Ag3Cr3SeS2Te3 (Cm)

Ag3Cr3SeS2Te3 was built from AgCrSeTe (R3m; itself made from AgCrSe2 by substitution) by replacing 66.7% of the Se by S in an ordered pattern.

We optimised the atoms and lattice with plane-wave LDA in Quantum ESPRESSO, keeping the symmetry. For comparison we relaxed it with the machine-learned potential PET-OMat-S.

Computing times, on virtual CPUs of a shared server
Method | k-points | One run
LDA (Quantum ESPRESSO) | 4×4×4 | 3.3 min on 16 CPUs
PET-OMat-S | n/a | under 1 s on 1 CPU
One run is the wall time to compute the 12-atom cell from scratch, at fixed geometry with those k-points, plus any analysis of its bands, orbitals and charges, which differs between methods.

The formation energy's elemental references include the S8 molecule. The spins were started parallel, and another order may lie lower.

Property | LDA | PET-OMat-S
Formation energy (eV/atom) | −0.134 | −0.259
Spin moment per atom (μB) | 0.75 | n/a
Volume per atom (Å³) | 20.41 | 22.54

It has no band gap in LDA.

At 0 K, PET-OMat-S finds a vibration that is very soft or unstable. Its LDA energy of mixing from AgCrSeTe and AgCrSTe in the R3m structure is −3 meV/atom.

data_Ag3Cr3SeS2Te3
_symmetry_space_group_name_H-M 'Cm'
_symmetry_Int_Tables_number 8
_cell_length_a 6.354
_cell_length_b 10.997
_cell_length_c 7.325
_cell_angle_alpha 90
_cell_angle_beta 106.79
_cell_angle_gamma 90
loop_
_atom_site_label
_atom_site_fract_x
_atom_site_fract_y
_atom_site_fract_z
Cr1 0.6782 0 0.0234
Cr2 0.174 0.1689 0.0287
Se1 0.4092 0 0.2236
S1 0.3976 0.3342 0.1951
Ag1 0.2923 0.1875 0.4305
Ag2 0.8476 0 0.4303
Te1 0.4318 0.1667 0.8053
Te2 0.9409 0 0.8057